Computed properties of Hf2CuB2 (Cmmm)

This crystal was derived from Ti2CuB2 (Cmmm) by replacing Ti by Hf.

Structure relaxed by r2SCAN in our DFT code. Relaxed separately: PBEsol (our DFT code).

Computing times, on virtual CPUs of a shared AMD EPYC server
Method | k-points | One run
r2SCAN (our DFT code) | 13×13×11 | 2.1 min on 1 CPU
PBEsol (our DFT code) | 13×13×11 | 71 s on 1 CPU
TPSS (VASP) | 13×13×11 | not given
TM (VASP) | 13×13×11 | not given
HSE06 (our DFT code) | 11×11×9 | 48 s on 8 CPUs
HSE12s (our DFT code) | 11×11×9 | 53 s on 8 CPUs
One run is the wall time to compute the 5-atom cell from scratch, at fixed geometry with those k-points, plus any analysis of its bands, orbitals and charges, which differs between methods.

The plasma energy is the unscreened one, from the bands' slopes on the Fermi surface, which was sampled on a fine grid of its own, and not on the k-mesh. It is not the plasmon's energy, which is shifted by transitions between bands. Among metals that have been measured, Drude fits to optical data mostly come within 10% of such values for simple and noble metals. They are up to about 40% lower for transition metals and their compounds, and lower still for strongly correlated ones. The mean over directions is a root mean square. Spin-orbit coupling can matter with Hf: in tests on metals with 5d elements, it lowered the plasma energy by 5% typically and 17% at most. The resistivity is only the part that phonons cause in a perfect, ordered crystal, by the Boltzmann equation with harmonic phonons and no thermal expansion. In tests, half of 74 compounds measured 1.1 to 2 times r2SCAN's value, or 1.2 to 2.1 times PBEsol's, in part from their defects. A quarter measured more, carbides often several times as much, and a few about a third less than was computed. Spin-orbit coupling is left out, and can matter with Hf: in tests with Ta, W, Re, Ir and Pt, leaving it out put the resistivity 4 to 36% low. The mean over directions is the inverse of the mean conductivity, and is near a polycrystal's value.

data_Hf2CuB2
_symmetry_space_group_name_H-M 'Cmmm'
_symmetry_Int_Tables_number 65
_cell_length_a 3.134
_cell_length_b 11.616
_cell_length_c 3.477
_cell_angle_alpha 90
_cell_angle_beta 90
_cell_angle_gamma 90
loop_
_atom_site_label
_atom_site_fract_x
_atom_site_fract_y
_atom_site_fract_z
B1 0 0.2872 0.5
Hf1 0 0.1362 0
Cu1 0 0.5 0.5

Property | r2SCAN | PBEsol
Formation energy (eV/atom) | −0.673 | −0.671
Volume per atom (Å³) | 12.66 | 12.42
Resistivity from phonons at 300 K (mean over directions), in μΩ cm | 20.2 | 19.0
Drude plasma energy (mean over directions), in eV | 4.58 | 4.49

It has no band gap in r2SCAN, and the states at the Fermi level are mainly Hf d. It has none in HSE06 or HSE12s either.

At 0 K, r2SCAN finds no imaginary vibration in a supercell of 500 atoms.